Relaxed structures: Ca8PN4

The amount of C in Ca8PN4 was varied, by putting it in place of one N atom in cells of 52 and 13 atoms. In each cell the atoms and the lattice relaxed.

Ca8PN4 (F-43m), relaxed in r2SCAN (our DFT code):
{"group": "F-43m", "cell": {"a": 10.548}, "sites": [["Ca", "16e", 0.1071, 0.1071, 0.6071], ["Ca", "16e", 0.1451, 0.1451, 0.1451], ["N", "16e", 0.1228, 0.1228, 0.3772], ["P", "4a", 0, 0, 0]]}

Ca8PN4 (F-43m), relaxed in r2SCAN+rVV10 (our DFT code):
{"group": "F-43m", "cell": {"a": 10.514}, "sites": [["Ca", "16e", 0.1074, 0.1074, 0.6074], ["Ca", "16e", 0.1451, 0.1451, 0.1451], ["N", "16e", 0.1229, 0.1229, 0.3771], ["P", "4a", 0, 0, 0]]}

Ca8PN4 (F-43m), relaxed in HISS (our DFT code):
{"group": "F-43m", "cell": {"a": 10.544}, "sites": [["Ca", "16e", 0.1064, 0.1064, 0.6064], ["Ca", "16e", 0.1452, 0.1452, 0.1452], ["N", "16e", 0.1229, 0.1229, 0.3771], ["P", "4a", 0, 0, 0]]}

Ca8PN4 (F-43m), relaxed in HSE06 (our DFT code):
{"group": "F-43m", "cell": {"a": 10.557}, "sites": [["Ca", "16e", 0.1067, 0.1067, 0.6067], ["Ca", "16e", 0.1451, 0.1451, 0.1451], ["N", "16e", 0.1229, 0.1229, 0.3771], ["P", "4a", 0, 0, 0]]}

Ca8PN4 (F-43m), relaxed in LDA (CP2K):
{"group": "F-43m", "cell": {"a": 10.391}, "sites": [["Ca", "16e", 0.1083, 0.1083, 0.6083], ["Ca", "16e", 0.1447, 0.1447, 0.1447], ["N", "16e", 0.1226, 0.1226, 0.3774], ["P", "4a", 0, 0, 0]]}

C substituting for N in Ca8PN4 (F-43m), 6.25% C, relaxed in r2SCAN (our DFT code):
{"group": "R3m", "cell": {"a": 14.909, "c": 18.448}, "sites": [["C", "3a", 0, 0, 0.3773], ["Ca", "3a", 0, 0, 0.1459], ["Ca", "3a", 0, 0, 0.6093], ["Ca", "9b", 0.001, 0.5005, 0.1456], ["Ca", "9b", 0.0716, 0.1432, 0.2833], ["Ca", "9b", 0.0957, 0.1914, 0.7968], ["Ca", "9b", 0.1446, 0.0723, 0.4697], ["Ca", "9b", 0.1677, 0.3354, 0.9385], ["Ca", "9b", 0.1922, 0.0961, 0.9504], ["Ca", "18c", 0.0278, 0.2647, 0.6187], ["Ca", "18c", 0.0958, 0.4048, 0.7963], ["N", "9b", 0.0826, 0.1651, 0.5444], ["N", "9b", 0.1675, 0.3349, 0.71], ["N", "9b", 0.1707, 0.0854, 0.2047], ["N", "18c", 0.0033, 0.2515, 0.8736], ["P", "3a", 0, 0, 0.0018], ["P", "9b", 0.1687, 0.3374, 0.3348]]}

C substituting for N in Ca8PN4 (F-43m), 6.25% C, relaxed in PBEsol (our DFT code):
{"group": "R3m", "cell": {"a": 14.777, "c": 18.291}, "sites": [["C", "3a", 0, 0, 0.377], ["Ca", "3a", 0, 0, 0.1457], ["Ca", "3a", 0, 0, 0.6092], ["Ca", "9b", 0.001, 0.5005, 0.1457], ["Ca", "9b", 0.0717, 0.1434, 0.2832], ["Ca", "9b", 0.0954, 0.1908, 0.7968], ["Ca", "9b", 0.145, 0.0725, 0.4688], ["Ca", "9b", 0.1677, 0.3354, 0.9391], ["Ca", "9b", 0.1922, 0.0961, 0.9506], ["Ca", "18c", 0.0273, 0.2642, 0.6187], ["Ca", "18c", 0.0954, 0.405, 0.7962], ["N", "9b", 0.0824, 0.1649, 0.5442], ["N", "9b", 0.1673, 0.3347, 0.7102], ["N", "9b", 0.171, 0.0855, 0.2046], ["N", "18c", 0.0034, 0.2517, 0.8737], ["P", "3a", 0, 0, 0.0019], ["P", "9b", 0.1685, 0.337, 0.3352]]}

C substituting for N in Ca8PN4 (F-43m), 6.25% C, relaxed in r2SCAN+rVV10 (our DFT code):
{"group": "R3m", "cell": {"a": 14.857, "c": 18.396}, "sites": [["C", "3a", 0, 0, 0.3773], ["Ca", "3a", 0, 0, 0.146], ["Ca", "3a", 0, 0, 0.6096], ["Ca", "9b", 0.0011, 0.5005, 0.1457], ["Ca", "9b", 0.0717, 0.1433, 0.2832], ["Ca", "9b", 0.0955, 0.191, 0.7966], ["Ca", "9b", 0.1451, 0.0726, 0.4697], ["Ca", "9b", 0.1677, 0.3354, 0.9388], ["Ca", "9b", 0.1922, 0.0961, 0.9503], ["Ca", "18c", 0.0278, 0.2647, 0.6187], ["Ca", "18c", 0.0956, 0.405, 0.7961], ["N", "9b", 0.0826, 0.1651, 0.5444], ["N", "9b", 0.1675, 0.335, 0.7099], ["N", "9b", 0.1706, 0.0853, 0.2047], ["N", "18c", 0.0032, 0.2515, 0.8736], ["P", "3a", 0, 0, 0.0021], ["P", "9b", 0.1687, 0.3374, 0.335]]}

C substituting for N in Ca8PN4 (F-43m), 6.25% C, relaxed in HISS (our DFT code):
{"group": "R3m", "cell": {"a": 14.907, "c": 18.445}, "sites": [["C", "3a", 0, 0, 0.3776], ["Ca", "3a", 0, 0, 0.1461], ["Ca", "3a", 0, 0, 0.6089], ["Ca", "9b", 0.0011, 0.5006, 0.1455], ["Ca", "9b", 0.0715, 0.1429, 0.2835], ["Ca", "9b", 0.0962, 0.1923, 0.797], ["Ca", "9b", 0.1435, 0.0717, 0.4704], ["Ca", "9b", 0.1679, 0.3357, 0.9376], ["Ca", "9b", 0.1924, 0.0962, 0.9502], ["Ca", "18c", 0.0281, 0.2648, 0.6187], ["Ca", "18c", 0.0964, 0.4042, 0.7965], ["N", "9b", 0.0827, 0.1654, 0.5447], ["N", "9b", 0.1675, 0.3351, 0.7099], ["N", "9b", 0.1707, 0.0853, 0.2044], ["N", "18c", 0.0032, 0.2516, 0.8735], ["P", "3a", 0, 0, 0.0018], ["P", "9b", 0.1689, 0.3377, 0.3345]]}

C substituting for N in Ca8PN4 (F-43m), 6.25% C, relaxed in HSE06 (our DFT code):
{"group": "R3m", "cell": {"a": 14.923, "c": 18.466}, "sites": [["C", "3a", 0, 0, 0.3775], ["Ca", "3a", 0, 0, 0.146], ["Ca", "3a", 0, 0, 0.6092], ["Ca", "9b", 0.0011, 0.5005, 0.1454], ["Ca", "9b", 0.0716, 0.1431, 0.2835], ["Ca", "9b", 0.0959, 0.1918, 0.7969], ["Ca", "9b", 0.144, 0.072, 0.47], ["Ca", "9b", 0.1678, 0.3357, 0.938], ["Ca", "9b", 0.1921, 0.0961, 0.9503], ["Ca", "18c", 0.0278, 0.2646, 0.6187], ["Ca", "18c", 0.0962, 0.4045, 0.7964], ["N", "9b", 0.0826, 0.1653, 0.5446], ["N", "9b", 0.1675, 0.335, 0.71], ["N", "9b", 0.1708, 0.0854, 0.2044], ["N", "18c", 0.0032, 0.2516, 0.8736], ["P", "3a", 0, 0, 0.002], ["P", "9b", 0.1687, 0.3374, 0.3346]]}

C substituting for N in Ca8PN4 (F-43m), 6.25% C, relaxed in LDA (CP2K):
{"group": "R3m", "cell": {"a": 14.677, "c": 18.178}, "sites": [["C", "3a", 0, 0, 0.3771], ["Ca", "3a", 0, 0, 0.1459], ["Ca", "3a", 0, 0, 0.6097], ["Ca", "9b", 0.0011, 0.5006, 0.1455], ["Ca", "9b", 0.0718, 0.1437, 0.2836], ["Ca", "9b", 0.0949, 0.1897, 0.7964], ["Ca", "9b", 0.1459, 0.0729, 0.4681], ["Ca", "9b", 0.1676, 0.3353, 0.9398], ["Ca", "9b", 0.1917, 0.0959, 0.9507], ["Ca", "18c", 0.0268, 0.264, 0.6187], ["Ca", "18c", 0.0949, 0.4056, 0.7959], ["N", "9b", 0.0824, 0.1647, 0.544], ["N", "9b", 0.1674, 0.3347, 0.7101], ["N", "9b", 0.171, 0.0855, 0.2048], ["N", "18c", 0.0035, 0.2517, 0.8737], ["P", "3a", 0, 0, 0.0024], ["P", "9b", 0.1685, 0.337, 0.3355]]}

C substituting for N in Ca8PN4 (F-43m), 25% C, relaxed in r2SCAN (our DFT code):
{"group": "R3m", "cell": {"a": 7.443, "c": 18.962}, "sites": [["C", "3a", 0, 0, 0.3759], ["Ca", "3a", 0, 0, 0.1468], ["Ca", "3a", 0, 0, 0.6041], ["Ca", "9b", 0.0474, 0.5237, 0.1332], ["Ca", "9b", 0.1908, 0.3816, 0.9493], ["N", "9b", 0.17, 0.34, 0.2069], ["P", "3a", 0, 0, 0.0051]]}

C substituting for N in Ca8PN4 (F-43m), 25% C, relaxed in PBEsol (our DFT code):
{"group": "R3m", "cell": {"a": 7.369, "c": 18.809}, "sites": [["C", "3a", 0, 0, 0.3757], ["Ca", "3a", 0, 0, 0.1472], ["Ca", "3a", 0, 0, 0.6044], ["Ca", "9b", 0.0462, 0.5231, 0.1326], ["Ca", "9b", 0.1903, 0.3805, 0.9494], ["N", "9b", 0.1703, 0.3405, 0.2069], ["P", "3a", 0, 0, 0.0063]]}

C substituting for N in Ca8PN4 (F-43m), 25% C, relaxed in r2SCAN+rVV10 (our DFT code):
{"group": "R3m", "cell": {"a": 7.414, "c": 18.917}, "sites": [["C", "3a", 0, 0, 0.3758], ["Ca", "3a", 0, 0, 0.1469], ["Ca", "3a", 0, 0, 0.6045], ["Ca", "9b", 0.0463, 0.5231, 0.133], ["Ca", "9b", 0.1907, 0.3813, 0.9492], ["N", "9b", 0.17, 0.3399, 0.2069], ["P", "3a", 0, 0, 0.0055]]}

C substituting for N in Ca8PN4 (F-43m), 25% C, relaxed in HISS (our DFT code):
{"group": "R3m", "cell": {"a": 7.453, "c": 18.953}, "sites": [["C", "3a", 0, 0, 0.3764], ["Ca", "3a", 0, 0, 0.1462], ["Ca", "3a", 0, 0, 0.6033], ["Ca", "9b", 0.0503, 0.5252, 0.1338], ["Ca", "9b", 0.1917, 0.3834, 0.9496], ["N", "9b", 0.1698, 0.3395, 0.2068], ["P", "3a", 0, 0, 0.0035]]}

C substituting for N in Ca8PN4 (F-43m), 25% C, relaxed in HSE06 (our DFT code):
{"group": "R3m", "cell": {"a": 7.456, "c": 18.972}, "sites": [["C", "3a", 0, 0, 0.3761], ["Ca", "3a", 0, 0, 0.1464], ["Ca", "3a", 0, 0, 0.6036], ["Ca", "9b", 0.0491, 0.5246, 0.1334], ["Ca", "9b", 0.1912, 0.3824, 0.9496], ["N", "9b", 0.1699, 0.3398, 0.2068], ["P", "3a", 0, 0, 0.0043]]}

C substituting for N in Ca8PN4 (F-43m), 25% C, relaxed in LDA (CP2K):
{"group": "R3m", "cell": {"a": 7.314, "c": 18.675}, "sites": [["C", "3a", 0, 0, 0.3758], ["Ca", "3a", 0, 0, 0.1473], ["Ca", "3a", 0, 0, 0.6049], ["Ca", "9b", 0.0443, 0.5221, 0.1318], ["Ca", "9b", 0.1898, 0.3797, 0.9496], ["N", "9b", 0.1703, 0.3407, 0.2069], ["P", "3a", 0, 0, 0.0069]]}
